Relaxed structures: Ti4RuPd

Films of Ti4RuPd with (110) faces were cut to different thicknesses. Each has the bulk's composition, and bare surfaces. The in-plane lattice was held at the bulk's, and all atoms relaxed.

The (110) surface of Ti4RuPd (P4/mmm), 4.3 Å film, relaxed in r2SCAN (VASP):
12
Lattice="9.8162 0 0 0 4.3578 0 0 0 15.1599" pbc="T T F"
Pd 4.908 0 6.276
Ti 1.472 0 6.57
Ti 8.344 0 6.57
Ru 0 2.179 6.608
Ti 3.387 2.179 6.692
Ti 6.429 2.179 6.692
Ti 3.387 0 8.468
Ti 6.429 0 8.468
Ru 0 0 8.552
Ti 1.472 2.179 8.59
Ti 8.344 2.179 8.59
Pd 4.908 2.179 8.884

The (110) surface of Ti4RuPd (P4/mmm), 4.3 Å film, relaxed in PBEsol (VASP):
12
Lattice="9.6838 0 0 0 4.3217 0 0 0 15.1599" pbc="T T F"
Pd 4.842 0 6.259
Ti 1.466 0 6.565
Ti 8.218 0 6.565
Ru 0 2.161 6.625
Ti 3.354 2.161 6.705
Ti 6.33 2.161 6.705
Ru 0 0 8.535
Ti 3.354 0 8.455
Ti 6.33 0 8.455
Ti 1.466 2.161 8.595
Ti 8.218 2.161 8.595
Pd 4.842 2.161 8.901

The (110) surface of Ti4RuPd (P4/mmm), 6.5 Å film, relaxed in r2SCAN (VASP):
18
Lattice="9.8162 0 0 0 4.3578 0 0 0 17.3199" pbc="T T F"
Ti 1.421 0 6.529
Ti 8.395 0 6.529
Ti 3.329 2.179 6.545
Ti 6.487 2.179 6.545
Pd 4.908 0 6.568
Ru 0 2.179 6.609
Ru 0 0 8.66
Ti 3.232 0 8.66
Ti 6.584 0 8.66
Ti 1.556 2.179 8.66
Pd 4.908 2.179 8.66
Ti 8.26 2.179 8.66
Ru 0 2.179 10.711
Ti 1.421 0 10.791
Pd 4.908 0 10.752
Ti 8.395 0 10.791
Ti 3.329 2.179 10.775
Ti 6.487 2.179 10.775

The (110) surface of Ti4RuPd (P4/mmm), 6.5 Å film, relaxed in PBEsol (VASP):
18
Lattice="9.6838 0 0 0 4.3217 0 0 0 17.3199" pbc="T T F"
Ti 1.415 0 6.545
Ti 8.269 0 6.545
Ti 3.27 2.161 6.526
Ti 6.413 2.161 6.526
Pd 4.842 0 6.583
Ru 0 2.161 6.634
Ru 0 0 8.66
Ti 3.201 0 8.66
Ti 6.483 0 8.66
Ti 1.562 2.161 8.66
Pd 4.842 2.161 8.66
Ti 8.122 2.161 8.66
Pd 4.842 0 10.737
Ru 0 2.161 10.685
Ti 1.415 0 10.775
Ti 8.269 0 10.775
Ti 3.27 2.161 10.794
Ti 6.413 2.161 10.794

The (110) surface of Ti4RuPd (P4/mmm), 8.6 Å film, relaxed in r2SCAN (VASP):
24
Lattice="9.8162 0 0 0 4.3578 0 0 0 19.4798" pbc="T T F"
Pd 4.908 0 6.501
Ti 3.325 2.179 6.534
Ti 6.491 2.179 6.534
Ti 1.432 0 6.569
Ti 8.384 0 6.569
Ru 0 2.179 6.6
Ti 3.268 0 8.607
Ti 6.548 0 8.607
Ti 1.564 2.179 8.645
Ti 8.252 2.179 8.645
Ru 0 0 8.657
Pd 4.908 2.179 8.675
Ti 1.564 0 10.835
Pd 4.908 0 10.804
Ti 8.252 0 10.835
Ru 0 2.179 10.823
Ti 3.268 2.179 10.873
Ti 6.548 2.179 10.873
Ru 0 0 12.88
Ti 3.325 0 12.945
Ti 6.491 0 12.945
Ti 1.432 2.179 12.911
Ti 8.384 2.179 12.911
Pd 4.908 2.179 12.979

The (110) surface of Ti4RuPd (P4/mmm), 8.6 Å film, relaxed in PBEsol (VASP):
24
Lattice="9.6838 0 0 0 4.3217 0 0 0 19.4798" pbc="T T F"
Pd 4.842 0 6.514
Ti 3.279 2.161 6.544
Ti 6.405 2.161 6.544
Ti 1.422 0 6.581
Ti 8.262 0 6.581
Ru 0 2.161 6.632
Ti 3.226 0 8.607
Ti 6.457 0 8.607
Ru 0 0 8.669
Ti 1.552 2.161 8.651
Pd 4.842 2.161 8.691
Ti 8.132 2.161 8.651
Ti 1.552 0 10.829
Pd 4.842 0 10.789
Ti 8.132 0 10.829
Ru 0 2.161 10.811
Ti 3.226 2.161 10.873
Ti 6.457 2.161 10.873
Ru 0 0 12.848
Ti 3.279 0 12.936
Ti 6.405 0 12.936
Ti 1.422 2.161 12.898
Ti 8.262 2.161 12.898
Pd 4.842 2.161 12.966
